Relaxed structures: Pd5AgP

In Pd5AgP, one Ag atom in 4 was replaced by In or Hg. All runs used one cell of 28 atoms, in which the atoms and the lattice relaxed.

Pd5AgP (P4/mmm), relaxed in HSE06:
{"group": "P4/mmm", "cell": {"a": 3.924, "c": 6.943}, "sites": [["Ag", "1c", 0.5, 0.5, 0], ["P", "1b", 0, 0, 0.5], ["Pd", "1a", 0, 0, 0], ["Pd", "4i", 0, 0.5, 0.3021]]}

In substituting for Ag in Pd5AgP (P4/mmm), 1 in 4, relaxed in r2SCAN:
{"group": "I4/mmm", "cell": {"a": 7.86, "c": 13.905}, "sites": [["Ag", "2a", 0, 0, 0], ["Ag", "4c", 0, 0.5, 0], ["In", "2b", 0, 0, 0.5], ["P", "8f", 0.25, 0.25, 0.25], ["Pd", "8h", 0.2489, 0.2489, 0.5], ["Pd", "16n", 0, 0.2493, 0.15], ["Pd", "16n", 0, 0.2509, 0.3504]]}

In substituting for Ag in Pd5AgP (P4/mmm), 1 in 4, relaxed in PBEsol:
{"group": "I4/mmm", "cell": {"a": 7.808, "c": 13.752}, "sites": [["Ag", "2b", 0, 0, 0.5], ["Ag", "4c", 0, 0.5, 0], ["In", "2a", 0, 0, 0], ["P", "8f", 0.25, 0.25, 0.25], ["Pd", "8h", 0.2496, 0.2496, 0], ["Pd", "16n", 0, 0.2492, 0.3507], ["Pd", "16n", 0, 0.2514, 0.1494]]}

In substituting for Ag in Pd5AgP (P4/mmm), 1 in 4, relaxed in HSE06:
{"group": "I4/mmm", "cell": {"a": 7.841, "c": 13.957}, "sites": [["Ag", "2a", 0, 0, 0], ["Ag", "4c", 0, 0.5, 0], ["In", "2b", 0, 0, 0.5], ["P", "8f", 0.25, 0.25, 0.25], ["Pd", "8h", 0.2481, 0.2481, 0.5], ["Pd", "16n", 0, 0.2492, 0.1515], ["Pd", "16n", 0, 0.2503, 0.3494]]}

Hg substituting for Ag in Pd5AgP (P4/mmm), 1 in 4, relaxed in r2SCAN:
{"group": "I4/mmm", "cell": {"a": 7.868, "c": 13.905}, "sites": [["Ag", "2a", 0, 0, 0], ["Ag", "4c", 0, 0.5, 0], ["Hg", "2b", 0, 0, 0.5], ["P", "8f", 0.25, 0.25, 0.25], ["Pd", "8h", 0.2491, 0.2491, 0], ["Pd", "16n", 0, 0.2493, 0.15], ["Pd", "16n", 0, 0.2515, 0.3497]]}

Hg substituting for Ag in Pd5AgP (P4/mmm), 1 in 4, relaxed in PBEsol:
{"group": "I4/mmm", "cell": {"a": 7.814, "c": 13.744}, "sites": [["Ag", "2a", 0, 0, 0], ["Ag", "4c", 0, 0.5, 0], ["Hg", "2b", 0, 0, 0.5], ["P", "8f", 0.25, 0.25, 0.25], ["Pd", "8h", 0.2489, 0.2489, 0], ["Pd", "16n", 0, 0.2492, 0.1493], ["Pd", "16n", 0, 0.2518, 0.3502]]}

Hg substituting for Ag in Pd5AgP (P4/mmm), 1 in 4, relaxed in HSE06:
{"group": "I4/mmm", "cell": {"a": 7.852, "c": 13.95}, "sites": [["Ag", "2a", 0, 0, 0], ["Ag", "4c", 0, 0.5, 0], ["Hg", "2b", 0, 0, 0.5], ["P", "8f", 0.25, 0.25, 0.25], ["Pd", "8h", 0.2496, 0.2496, 0], ["Pd", "16n", 0, 0.2494, 0.1515], ["Pd", "16n", 0, 0.2508, 0.3488]]}
